Relaxed structures: RuCuGa2

Films of RuCuGa2 with (110) faces were cut to different thicknesses. Each has the bulk's composition, and bare surfaces. The in-plane lattice was held at the bulk's, and all atoms relaxed.

RuCuGa2 (P4/mmm), relaxed in r2SCAN (VASP):
{"group": "P4/mmm", "cell": {"a": 3.114, "c": 5.54}, "sites": [["Cu", "1b", 0, 0, 0.5], ["Ga", "2h", 0.5, 0.5, 0.2482], ["Ru", "1a", 0, 0, 0]]}

RuCuGa2 (P4/mmm), relaxed in PBEsol (VASP):
{"group": "P4/mmm", "cell": {"a": 3.105, "c": 5.519}, "sites": [["Cu", "1b", 0, 0, 0.5], ["Ga", "2h", 0.5, 0.5, 0.2486], ["Ru", "1a", 0, 0, 0]]}

The (110) surface of RuCuGa2 (P4/mmm), 4.4 Å film, relaxed in r2SCAN (VASP):
8
Lattice="5.539 0 0 0 4.4041 0 0 0 15.1954" pbc="T T F"
Ga 1.364 0 6.436
Ga 4.175 0 6.436
Cu 2.77 2.202 6.438
Ru 0 2.202 6.569
Ru 0 0 8.626
Cu 2.77 0 8.758
Ga 1.364 2.202 8.76
Ga 4.175 2.202 8.76

The (110) surface of RuCuGa2 (P4/mmm), 4.4 Å film, relaxed in PBEsol (VASP):
8
Lattice="5.5187 0 0 0 4.3906 0 0 0 15.1954" pbc="T T F"
Ga 1.363 0 6.427
Ga 4.156 0 6.427
Cu 2.759 2.195 6.448
Ru 0 2.195 6.583
Ru 0 0 8.613
Cu 2.759 0 8.747
Ga 1.363 2.195 8.769
Ga 4.156 2.195 8.769

The (110) surface of RuCuGa2 (P4/mmm), 6.6 Å film, relaxed in r2SCAN (VASP):
12
Lattice="5.539 0 0 0 4.4041 0 0 0 17.3907" pbc="T T F"
Ga 1.356 0 6.403
Ga 4.183 0 6.403
Cu 2.77 2.202 6.492
Ru 0 2.202 6.591
Ru 0 0 8.695
Cu 2.77 0 8.695
Ga 1.372 2.202 8.695
Ga 4.167 2.202 8.695
Ru 0 2.202 10.8
Cu 2.77 2.202 10.899
Ga 1.356 0 10.988
Ga 4.183 0 10.988

The (110) surface of RuCuGa2 (P4/mmm), 6.6 Å film, relaxed in PBEsol (VASP):
12
Lattice="5.5187 0 0 0 4.3906 0 0 0 17.3907" pbc="T T F"
Ga 1.353 0 6.406
Ga 4.166 0 6.406
Cu 2.759 2.195 6.497
Ru 0 2.195 6.605
Ru 0 0 8.695
Cu 2.759 0 8.695
Ga 1.374 2.195 8.695
Ga 4.145 2.195 8.695
Ru 0 2.195 10.786
Cu 2.759 2.195 10.894
Ga 1.353 0 10.985
Ga 4.166 0 10.985

The (110) surface of RuCuGa2 (P4/mmm), 8.8 Å film, relaxed in r2SCAN (VASP):
16
Lattice="5.539 0 0 0 4.4041 0 0 0 19.5861" pbc="T T F"
Ga 1.359 0 6.381
Ga 4.18 0 6.381
Cu 2.77 2.202 6.478
Ru 0 2.202 6.575
Ru 0 0 8.739
Cu 2.77 0 8.733
Ga 1.365 2.202 8.665
Ga 4.174 2.202 8.665
Ru 0 2.202 10.847
Ga 1.365 0 10.921
Ga 4.174 0 10.921
Cu 2.77 2.202 10.853
Ru 0 0 13.011
Cu 2.77 0 13.108
Ga 1.359 2.202 13.205
Ga 4.18 2.202 13.205

The (110) surface of RuCuGa2 (P4/mmm), 8.8 Å film, relaxed in PBEsol (VASP):
16
Lattice="5.5187 0 0 0 4.3906 0 0 0 19.5861" pbc="T T F"
Ga 1.352 0 6.382
Ga 4.167 0 6.382
Cu 2.759 2.195 6.493
Ru 0 2.195 6.597
Ru 0 0 8.74
Cu 2.759 0 8.707
Ga 1.367 2.195 8.68
Ga 4.151 2.195 8.68
Ru 0 2.195 10.846
Ga 1.367 0 10.906
Ga 4.151 0 10.906
Cu 2.759 2.195 10.879
Ru 0 0 12.989
Cu 2.759 0 13.093
Ga 1.352 2.195 13.204
Ga 4.167 2.195 13.204
